Crystal record: BaSr2Mn2O5 (Immm)

The starting structure is that of Sr3Fe2O5 (Immm), with Fe replaced by Mn, and the Sr on one of its sites replaced by Ba.

Method
VASP relaxed the atoms and the lattice in PBE+U, with PBE PAW potentials (O, Mn_pv, Sr_sv, Ba_sv_GW), a 520 eV cutoff, Gaussian smearing of 0.05 eV, U = 3.9 eV on Mn d and 6×6×6 k-points along the computed cell's own vectors. r2SCAN was run once at that geometry, with no U, from the same starting spins. The spins are collinear and spin–orbit coupling is left out, so no moment has an orbital part. An atom's moment is the part within a sphere round it, so the atoms' moments needn't add up to the cell's. In a test, such moments on V to Ni lay typically 0.2 to 0.4 μB from measured ordered moments. In a test, a search of spin orders like the one below ended with antiparallel spins for three in four known antiferromagnets, and with parallel ones for seven in eight ferromagnets.

Computing times, on virtual CPUs of a shared server
Method | k-points | Work | Runs | Total CPU time
PBE+U (VASP) | 6×6×6 | 1 cell of 10 atoms, relaxed | 9 | 3.6 h
r2SCAN (VASP) | 6×6×6 | 1 cell of 10 atoms, fixed geometry | 1 | 25 min
A total includes any relaxation, mostly from another method's geometry, and further runs for band edges, spin states, other properties or references, whose cells and meshes can differ.

A machine-learned potential finds that the relaxed structure, once disturbed, distorts and gains about 8 meV per atom or more. In a metal, r2SCAN tends to overstate moments. The PBE+U formation energy is against the pure elements, each relaxed by the same method but with no U on Mn. It includes the fitted corrections of Wang et al. (2021) that the Materials Project uses: −0.687 eV for each O and −1.668 eV for each Mn. In a test on known compounds, such values lay typically 0.05 eV per atom from measured enthalpies, and over 0.18 in one case of ten. It doesn't show whether the crystal is stable against other compounds.

Results
Property | Method and value
Net spin moment of the 10-atom cell | PBE+U gives 9.05 μB, r2SCAN gives 7.67 μB
Formation energy | PBE+U gives −2.502 eV/atom
Volume | PBE+U gives 16.10 Å³ per atom

In PBE+U the state given has parallel spins, and no gap or one of under 0.1 eV. Its spins started with sizes of 5 μB on Mn. The crystal was first relaxed from a start with parallel spins, and two other patterns of signs were then tried at that geometry. The first state is the one given. The nearest other had antiparallel spins that cancel, and lay within 1 meV per atom of Mn of it, above or below. So small a difference leaves the true order open. The relaxation kept the symmetry of the atoms and their starting spins. Any distortions of under 0.02 Å were then averaged out. r2SCAN reached another spin state than PBE+U did.

Structure
The crystal is orthorhombic, Immm (No. 71), with a = 3.644 Å, b = 4.107 Å, c = 21.521 Å. These and the sites are of the conventional cell, and the computed one has 10 atoms.

Element | Site | Position | Spin moment in PBE+U (μB) | Spin moment in r2SCAN (μB)
O | 4i | 0, 0, 0.1949 | 0.01 | 0.00
O | 4j | 0, 1/2, 0.1001 | 0.00 | 0.01
O | 2a | 0, 0, 0 | −0.02 | 0.01
Mn | 4i | 0, 0, 0.0989 | 4.31 | 3.77
Sr | 4i | 0, 0, 0.3102 | 0.00 | 0.00
Ba | 2c | 0, 0, 1/2 | 0.00 | −0.01